Crystal record: Sn2GeSeTe2 (P3m1)

The starting structure is that of Sn2GeTe3 (P-3m1), with 1/3 of the Te replaced by Se in one ordered arrangement.

Our DFT code relaxed the cell in PBE, with our DFT code's soft PAW datasets, plane waves to 420 eV, Gaussian smearing of 0.02 eV. That geometry also served for the hybrid HSEsol (VASP) and r2SCAN (our DFT code). A copy was also relaxed with the machine-learned potential PET-OMat-S.

Computing times, on virtual CPUs of a shared Intel Xeon (Granite Rapids) server
Method | k-points | One run
PBE (our DFT code) | 7×7×2 | 49 s on 1 CPU
r2SCAN (our DFT code) | 7×7×2 | 28 s on 1 CPU
HSEsol (VASP) | 4×4×1 | not given
PET-OMat-S | n/a | under 1 s on 1 CPU
One run is the wall time to compute the 6-atom cell from scratch, at fixed geometry with those k-points, plus any analysis of its bands, orbitals and charges, which differs between methods.

Spin-orbit coupling is left out of the properties listed below, though the crystal holds Te.

The crystal is trigonal (P3m1). Its primitive cell in POSCAR format:
Sn2GeSeTe2
1.0
4.3356 0 0
-2.1678 3.7548 0
0 0 11.0499
Ge Se Sn Te
1 1 2 2
Direct
0 0 0.4995
0.6667 0.3333 0.6689
0.3333 0.6667 0.7997
0.6667 0.3333 0.1603
0.3333 0.6667 0.3669
0 0 0.0046

Ge has 3 Se at 3.13 and 3 Te at 2.90 Å.

Property | Method and value
Band gap (eV) | PBE gives 0.40, HSEsol gives 0.58, r2SCAN gives 0.50
Formation energy (eV/atom) | PBE gives −0.257, PET-OMat-S gives −0.264
Volume per atom (Å³) | PBE gives 29.98, PET-OMat-S gives 30.03
Bulk modulus (GPa) | PET-OMat-S gives 29
Harmonic-mean electron mass (m_e) | PBE gives 0.374, r2SCAN gives 0.257
Harmonic-mean hole mass (m_e) | PBE gives 0.15, r2SCAN gives 0.11

In PBE the gap is direct.

At 0 K, PET-OMat-S finds no imaginary vibration in a supercell of 24 atoms.